Computed properties of NdCuIn3 (I4mm)

NdCuIn3 was built from NdCuGa3 (I4mm) by replacing Ga by In.

PBEsol: plane-wave DFT (VASP), gave the structure
HSE06: hybrid DFT (our DFT code), relaxed for itself

Computing times, on virtual CPUs of a shared AMD EPYC server
Method | k-points | One run
PBEsol (VASP) | 9×9×9 | not given
r2SCAN (VASP) | 9×9×9 | not given
HSE06 (our DFT code) | 7×7×7 | 3.8 min on 16 CPUs
HSE12 (our DFT code) | 7×7×7 | 9 min on 16 CPUs
One run is the wall time to compute the 5-atom cell from scratch, at fixed geometry with those k-points, plus any analysis of its bands, orbitals and charges, which differs between methods.

PBEsol: Without U the 4f levels lie too near the Fermi level. HSE06: An open 4f shell can settle in one of several states, which need not be the lowest. HSE06 tends to make a metal's bands too wide and its moments too large, so a GGA is often nearer to measurement. The density of states is a broadened average over interpolated bands, and can be 20% or more from the value at the Fermi level itself. Bulk NdCuIn3 was computed with parallel spins. At its relaxed geometry under PBEsol, one antiparallel start ends within 15 meV per magnetic atom, so the true order is left open.

data_NdCuIn3
_symmetry_space_group_name_H-M 'I4mm'
_symmetry_Int_Tables_number 107
_cell_length_a 4.481
_cell_length_b 4.481
_cell_length_c 11.456
_cell_angle_alpha 90
_cell_angle_beta 90
_cell_angle_gamma 90
loop_
_atom_site_label
_atom_site_fract_x
_atom_site_fract_y
_atom_site_fract_z
Cu1 0 0 0.6201
In1 0 0 0.4036
In2 0 0.5 0.2358
Nd1 0 0 0.9983

Property | PBEsol | HSE06
Formation energy (eV/atom) | −0.339 | n/a
Spin moment per atom (μB) | 0.71 | 0.62
Volume per atom (Å³) | 23.00 | 23.42
Density of states at E_F (states/eV per atom) | 1.51 | 0.23

It has no band gap in PBEsol, and the states at the Fermi level are mainly Nd f. It has none in HSE06 or HSE12 either. In our DFT code, PBEsol gives a density of states at E_F of 1.72 states/eV per atom. r2SCAN in our DFT code has no result, as it didn't converge within the allowed steps.

At 0 K, the machine-learned potential MACE-MPA-0 finds no imaginary vibration in a supercell of 40 atoms.